Crystal record: H6InGaN2F6 (Cm)

This crystal was built from H3GaNF3 (Aem2) by replacing 50% of the Ga by In in an ordered pattern.

r2SCAN: meta-GGA DFT (VASP), gave the structure
HSE06: hybrid DFT (VASP), at the r2SCAN geometry
PBEsol: plane-wave DFT (VASP), relaxed for itself

Computing times, on virtual CPUs of a shared Intel Xeon server
Method | k-points | One run
r2SCAN (VASP) | 5×6×6 | 4.1 min on 4 CPUs
PBEsol (VASP) | 5×6×6 | 3.2 min on 2 CPUs
r2SCAN+D3(BJ) (VASP) | 5×6×6 | 17 min on 2 CPUs
HSE06 (VASP) | 3×3×3 | 2.2 min on 16 CPUs
One run is the wall time to compute the 16-atom cell from scratch, at fixed geometry with those k-points, plus any analysis of its bands, orbitals and charges, which differs between methods.

The crystal is monoclinic (Cm). Its primitive cell in extended XYZ format, in Å:
16
Lattice="-0.0317 -5.7 0 -4.8652 -0.0276 2.8466 -4.8652 -0.0276 -2.8466" pbc="T T T"
H -6.263 -5.515 -1.423
H -6.003 -0.243 1.423
H -1.523 -4.064 0.591
H -1.297 -1.632 -0.594
H -6.162 -1.66 0.594
H -6.388 -4.091 -0.591
N -5.988 -4.525 -1.423
N -5.742 -1.236 1.423
F -8.732 -2.838 -0.068
F -3.867 -2.811 0.068
F -8.475 -0.121 -0.06
F -3.61 -0.094 0.06
F -6.673 -4.185 1.423
F -6.768 -1.617 -1.423
In -3.846 -4.297 -1.423
Ga -3.764 -1.453 1.423

At 0 K, local-orbital PBEsol+D3(BJ) in the program SIESTA finds it unstable, with imaginary vibration at the zone centre (down to 187i cm⁻¹).

Method | Band gap (eV) | Formation energy (eV/atom) | Volume per atom (Å³) | Harmonic-mean electron mass (m_e)
r2SCAN | 5.59 | −1.689 | 9.87 | 0.548
HSE06 | 6.83 | n/a | n/a | n/a
PBEsol | 4.78 | −1.589 | 9.91 | 0.555

In r2SCAN the gap is nearly direct; the valence edge is mainly F p and N p.